Relaxed structures: NaGaTe2

In NaGaTe2, every Na atom was replaced by Li, K or Rb. Each began in the structure of NaGaTe2, and the atoms and the lattice relaxed within its symmetry.

NaGaTe2 (I4/mcm), relaxed in HSE06 (our DFT code):
{"group": "I4/mcm", "cell": {"a": 8.23, "c": 6.846}, "sites": [["Ga", "4b", 0, 0.5, 0.25], ["Na", "4a", 0, 0, 0.25], ["Te", "8h", 0.1736, 0.3264, 0.5]]}

NaGaTe2 (I4/mcm), relaxed in PBEsol (our DFT code):
{"group": "I4/mcm", "cell": {"a": 8.107, "c": 6.743}, "sites": [["Ga", "4b", 0, 0.5, 0.25], ["Na", "4a", 0, 0, 0.25], ["Te", "8h", 0.1781, 0.3219, 0.5]]}

NaGaTe2 (I4/mcm), relaxed in rVV10 (VASP):
{"group": "I4/mcm", "cell": {"a": 8.259, "c": 6.925}, "sites": [["Ga", "4b", 0, 0.5, 0.25], ["Na", "4a", 0, 0, 0.25], ["Te", "8h", 0.1783, 0.3217, 0.5]]}

NaGaTe2 (I4/mcm), relaxed in BEEF-vdW (VASP):
{"group": "I4/mcm", "cell": {"a": 8.331, "c": 6.943}, "sites": [["Ga", "4b", 0, 0.5, 0.25], ["Na", "4a", 0, 0, 0.25], ["Te", "8h", 0.1751, 0.3249, 0.5]]}

NaGaTe2 (I4/mcm), relaxed in CAM-B3LYP (our DFT code):
{"group": "I4/mcm", "cell": {"a": 8.351, "c": 6.914}, "sites": [["Ga", "4b", 0, 0.5, 0.25], ["Na", "4a", 0, 0, 0.25], ["Te", "8h", 0.1685, 0.3315, 0.5]]}

LiGaTe2 (I4/mcm), unstable to distortion according to a learned potential, relaxed in HSE06 (our DFT code):
{"group": "I4/mcm", "cell": {"a": 7.97, "c": 6.733}, "sites": [["Ga", "4b", 0, 0.5, 0.25], ["Li", "4a", 0, 0, 0.25], ["Te", "8h", 0.1806, 0.3194, 0.5]]}

LiGaTe2 (I4/mcm), unstable to distortion according to a learned potential, relaxed in BEEF-vdW (VASP):
{"group": "I4/mcm", "cell": {"a": 8.084, "c": 6.828}, "sites": [["Ga", "4b", 0, 0.5, 0.25], ["Li", "4a", 0, 0, 0.25], ["Te", "8h", 0.1817, 0.3183, 0.5]]}

KGaTe2 (I4/mcm), relaxed in BEEF-vdW (VASP):
{"group": "I4/mcm", "cell": {"a": 8.781, "c": 7.129}, "sites": [["Ga", "4b", 0, 0.5, 0.25], ["K", "4a", 0, 0, 0.25], ["Te", "8h", 0.1639, 0.3361, 0.5]]}

RbGaTe2 (I4/mcm), relaxed in PBEsol (our DFT code):
{"group": "I4/mcm", "cell": {"a": 8.689, "c": 6.994}, "sites": [["Ga", "4b", 0, 0.5, 0.25], ["Rb", "4a", 0, 0, 0.25], ["Te", "8h", 0.1626, 0.3374, 0.5]]}

RbGaTe2 (I4/mcm), relaxed in r2SCAN (our DFT code):
{"group": "I4/mcm", "cell": {"a": 8.873, "c": 7.073}, "sites": [["Ga", "4b", 0, 0.5, 0.25], ["Rb", "4a", 0, 0, 0.25], ["Te", "8h", 0.1584, 0.3416, 0.5]]}

RbGaTe2 (I4/mcm), relaxed in rVV10 (VASP):
{"group": "I4/mcm", "cell": {"a": 8.816, "c": 7.151}, "sites": [["Ga", "4b", 0, 0.5, 0.25], ["Rb", "4a", 0, 0, 0.25], ["Te", "8h", 0.1641, 0.3359, 0.5]]}

RbGaTe2 (I4/mcm), relaxed in BEEF-vdW (VASP):
{"group": "I4/mcm", "cell": {"a": 9.043, "c": 7.226}, "sites": [["Ga", "4b", 0, 0.5, 0.25], ["Rb", "4a", 0, 0, 0.25], ["Te", "8h", 0.1579, 0.3421, 0.5]]}

RbGaTe2 (I4/mcm), relaxed in CAM-B3LYP (our DFT code):
{"group": "I4/mcm", "cell": {"a": 9.01, "c": 7.13}, "sites": [["Ga", "4b", 0, 0.5, 0.25], ["Rb", "4a", 0, 0, 0.25], ["Te", "8h", 0.1539, 0.3461, 0.5]]}
